Relaxed structures: ZnSiN2

Films of ZnSiN2 with (100) faces were cut to different thicknesses. Each has the bulk's composition, and bare surfaces. Indices refer to the conventional cell of the ordered crystal (Pna21). The in-plane lattice was held at the bulk's, and all atoms relaxed.

The (100) surface of ZnSiN2 (Pna21), 5.2 Å film, relaxed in r2SCAN (VASP):
16
Lattice="6.2575 0 0 0 5.0251 0 0 0 16.7373" pbc="T T F"
N 2.219 2.007 6.544
Zn 2.303 0.136 6.829
N 5.615 1.717 6.802
Zn 3.92 2.615 7.041
Si 5.518 0.11 7.137
N 0.621 4.204 7.146
Si 0.809 2.496 7.279
N 4.026 4.545 7.638
N 0.897 2.033 9.099
Si 3.937 5.008 9.458
N 3.749 1.691 9.591
Si 2.389 2.623 9.601
Zn 0.791 0.102 9.697
Zn 5.431 2.648 9.908
N 2.486 4.23 9.935
N 5.348 4.519 10.193

The (100) surface of ZnSiN2 (Pna21), 7.9 Å film, relaxed in r2SCAN (VASP):
24
Lattice="6.2575 0 0 0 5.0251 0 0 0 19.3575" pbc="T T F"
N 2.243 2.027 6.51
Zn 2.362 0.154 6.762
N 5.656 1.745 6.809
Si 5.558 0.132 7.066
Si 0.87 2.49 7.339
Zn 3.906 2.533 7.3
N 0.674 4.237 7.267
N 4.096 4.534 7.64
N 0.93 2.069 9.113
Zn 0.811 0.042 9.355
Si 3.903 0.016 9.355
N 3.752 1.74 9.401
Si 2.355 2.528 10.002
Zn 5.447 2.554 10.003
N 2.505 4.252 9.957
N 5.327 4.581 10.244
N 2.162 2.022 11.717
Si 5.387 5.003 12.018
Zn 2.351 0.02 12.057
N 5.583 1.725 12.091
Si 0.7 2.644 12.291
N 0.602 4.257 12.549
Zn 3.896 2.667 12.595
N 4.015 4.539 12.848

The (100) surface of ZnSiN2 (Pna21), 10.5 Å film, relaxed in r2SCAN (VASP):
32
Lattice="6.2575 0 0 0 5.0251 0 0 0 21.9777" pbc="T T F"
N 2.222 2.037 6.505
Zn 2.339 0.162 6.747
N 5.635 1.75 6.812
Si 5.534 0.136 7.062
Zn 3.882 2.53 7.327
N 0.653 4.243 7.283
Si 0.853 2.489 7.35
N 4.072 4.539 7.638
N 0.917 2.071 9.114
Zn 0.786 0.038 9.326
Si 3.879 0.031 9.341
N 3.729 1.751 9.402
Si 2.325 2.523 10.038
N 2.488 4.264 9.974
Zn 5.457 2.529 10.071
N 5.289 4.565 10.245
N 2.16 2.053 11.733
Zn 2.328 0.016 11.906
Si 5.454 0.011 11.94
N 5.617 1.751 12.004
Si 0.75 2.544 12.637
N 0.601 4.264 12.576
Zn 3.915 2.551 12.651
N 4.045 4.583 12.864
N 0.943 2.026 14.339
Si 3.982 5.002 14.627
Zn 0.753 0.018 14.65
N 3.782 1.73 14.694
Si 2.406 2.649 14.916
Zn 5.468 2.674 15.231
N 2.506 4.262 15.166
N 5.351 4.549 15.473

The (100) surface of ZnSiN2 (Pna21), 13.1 Å film, relaxed in r2SCAN (VASP):
40
Lattice="6.2575 0 0 0 5.0251 0 0 0 24.5979" pbc="T T F"
N 2.24 2.039 6.501
Zn 2.357 0.163 6.738
N 5.654 1.751 6.811
Si 5.554 0.138 7.062
Zn 3.899 2.53 7.325
N 0.673 4.245 7.284
Si 0.873 2.491 7.35
N 4.09 4.54 7.638
N 0.939 2.075 9.112
Zn 0.813 0.045 9.326
Si 3.902 0.034 9.339
N 3.751 1.753 9.403
Si 2.345 2.521 10.044
N 2.513 4.265 9.981
Zn 5.481 2.528 10.085
N 5.314 4.568 10.244
N 2.172 2.054 11.732
Zn 2.356 0.019 11.892
Si 5.479 0.026 11.928
N 5.638 1.761 12.008
N 0.619 4.273 12.59
Si 0.779 2.538 12.67
Zn 3.902 2.532 12.706
N 4.085 4.567 12.866
N 0.944 2.056 14.354
Zn 0.777 0.016 14.513
Si 3.912 0.009 14.554
N 3.745 1.753 14.617
N 2.506 4.265 15.195
Si 2.356 2.547 15.259
Zn 5.444 2.558 15.272
N 5.319 4.588 15.486
N 2.168 2.027 16.96
Si 5.385 5.003 17.247
Zn 2.358 0.017 17.272
N 5.585 1.733 17.313
Si 0.704 2.65 17.535
N 0.604 4.264 17.787
Zn 3.901 2.676 17.86
N 4.017 4.551 18.097
